Computed properties of FeCo4Ni2 (R3m)

The starting structure is that of Co (Fm-3m), with 1/7 of the Co replaced by Fe and 2/7 of the Co replaced by Ni in one ordered arrangement.

Method
The geometry is from PBEsol (VASP, 450 eV cutoff) under symmetry constraints. Single-point runs followed with r2SCAN (VASP) and MGGAC (VASP). Values from the machine-learned potential SevenNet-0 follow a separate relaxation.

Computing times, on virtual CPUs of a shared Intel Xeon server
Method | k-points | One run
PBEsol (VASP) | 17×17×17 | not given
r2SCAN (VASP) | 17×17×17 | not given
MGGAC (VASP) | 17×17×17 | not given
SevenNet-0 | n/a | under 1 s on 1 CPU
PBEsol+DMFT (w2dynamics) | 16×16×16 | 21 min on 16 CPUs
One run is the wall time to compute the 7-atom cell from scratch, at fixed geometry with those k-points, plus any analysis of its bands, orbitals and charges, which differs between methods. DMFT's k-points and times are for primitive cells, which can have fewer atoms, and one run covers its bands and all the iterations of its loop.

MGGAC is a meta-GGA whose exchange comes from a model hole and depends on the kinetic energy density alone. The density of states is a broadened average over interpolated bands, and can be 20% or more from the value at the Fermi level itself. The spins were started parallel, and another order may lie lower. The k-mesh alone can make changes of about 3% in the density of states, so its trend here is hardly resolved.

Properties
Property | Method and value
Formation energy (eV/atom) | PBEsol gives 0.028, SevenNet-0 gives 0.033
Spin moment per atom (μB) | PBEsol gives 1.44, r2SCAN gives 1.59, MGGAC gives 1.61
Volume per atom (Å³) | PBEsol gives 10.47, SevenNet-0 gives 10.39
Bulk modulus (GPa) | SevenNet-0 gives 223
Density of states at E_F (states/eV per atom) | PBEsol gives 1.12, r2SCAN gives 0.85, MGGAC gives 0.86

It has no band gap in PBEsol, and the states at the Fermi level are mainly Co d and Ni d. Dynamical mean-field theory (PBEsol+DMFT in w2dynamics; U = 7.3 eV and J = 0.88 eV on Co d; U = 6.6 eV and J = 0.82 eV on Fe d; U = 8.5 eV and J = 0.93 eV on Ni d) describes the paramagnet at 600 K. Such results depend on U and J. The paramagnet is a metal whose quasiparticles are damped, so its mass enhancement is rough. It has a mass enhancement of 2.2 and unscreened d moments of up to 1.3 μB.

Stability
At 0 K, SevenNet-0 finds no imaginary vibration at the zone centre. In PBEsol it is unstable against its elements.

Structure
The crystal is trigonal (R3m). Its primitive cell in fractional coordinates:
a, b, c = 2.45, 2.45, 14.169 Å; α, β, γ = 94.96°, 94.96°, 60°
Fe 0.1428 0.1428 0.4283
Co 0.2859 0.2859 0.8576
Co 0.8577 0.8577 0.573
Co 0.4276 0.4276 0.2829
Co 0.7143 0.7143 0.1429
Ni 0.9999 0.9999 0.9997
Ni 0.5718 0.5718 0.7155